Computed properties of Zr4Fe7Ge6 (Im-3m)

This crystal was derived from Zr4Co7Ge6 (Im-3m) by replacing Co by Fe.

We optimised the atoms and lattice with plane-wave PBEsol in Quantum ESPRESSO, keeping the symmetry. We then ran r2SCAN (VASP) on the result. For comparison we relaxed it with the machine-learned potential MACE-MPA-0.

Computing times, on virtual CPUs of a shared Intel Xeon server
Method | k-points | One run
PBEsol (Quantum ESPRESSO) | 6×6×6 | 4.9 min on 16 CPUs
r2SCAN (VASP) | 6×6×6 | not given
TM (VASP) | 6×6×6 | not given
MACE-MPA-0 | n/a | under 1 s on 1 CPU
One run is the wall time to compute the 17-atom cell from scratch, at fixed geometry with those k-points, plus any analysis of its bands, orbitals and charges, which differs between methods.

The density of states is a broadened average over interpolated bands, and can be 20% or more from the value at the Fermi level itself. The spins were started parallel, and another order may lie lower.

Cubic, Im-3m (No. 229), with a = 7.815 Å
Fe 2a (0, 0, 0), 12d (0, 1/4, 1/2)
Ge 12e (0, 0, 0.314)
Zr 8c (1/4, 1/4, 1/4)

Property | Method and value
Formation energy (eV/atom) | MACE-MPA-0 gives −0.475
Spin moment per atom (μB) | r2SCAN gives 0.76
Volume per atom (Å³) | MACE-MPA-0 gives 14.83
Bulk modulus (GPa) | MACE-MPA-0 gives 136
Density of states within 0.4 eV of E_F (states/eV per atom) | r2SCAN gives 0.92

r2SCAN in the program GPAW has no result, as it didn't converge within the allowed steps.

At 0 K, MACE-MPA-0 finds no imaginary vibration at the zone centre.